Relaxed structures: FeSi

In FeSi, every Fe atom was replaced by Ru or Os. Each began in the structure of FeSi, and the atoms and the lattice relaxed within its symmetry.

FeSi (P213), relaxed in r2SCAN+rVV10 (VASP):
{"group": "P2_13", "cell": {"a": 4.399}, "sites": [["Fe", "4a", 0.1372, 0.1372, 0.1372], ["Si", "4a", 0.1587, 0.3413, 0.6587]]}

RuSi (P213), relaxed in PBEsol (VASP):
{"group": "P2_13", "cell": {"a": 4.69}, "sites": [["Ru", "4a", 0.1314, 0.1314, 0.1314], ["Si", "4a", 0.1616, 0.3384, 0.6616]]}

OsSi (P213), relaxed in PBEsol (VASP):
{"group": "P2_13", "cell": {"a": 4.749}, "sites": [["Os", "4a", 0.126, 0.126, 0.126], ["Si", "4a", 0.1633, 0.3367, 0.6633]]}

OsSi (P213), relaxed in r2SCAN+rVV10 (VASP):
{"group": "P2_13", "cell": {"a": 4.756}, "sites": [["Os", "4a", 0.1243, 0.1243, 0.1243], ["Si", "4a", 0.1641, 0.3359, 0.6641]]}

RuSi (P213), held on the lattice of FeSi, relaxed in PBEsol (VASP):
{"group": "P2_13", "cell": {"a": 4.406}, "sites": [["Ru", "4a", 0.1424, 0.1424, 0.1424], ["Si", "4a", 0.1569, 0.3431, 0.6569]]}
